Relaxed structures: ScPtSb

In ScPtSb, every Pt atom was replaced by Ni or Pd. Each began in the structure of ScPtSb, and the atoms and the lattice relaxed within its symmetry.

ScNiSb (F-43m), held on the lattice of ScPtSb, spin-polarized, relaxed in PBE (VASP):
{"group": "F-43m", "cell": {"a": 6.391}, "sites": [["Ni", "4c", 0.25, 0.25, 0.25], ["Sb", "4a", 0, 0, 0], ["Sc", "4b", 0, 0, 0.5]]}
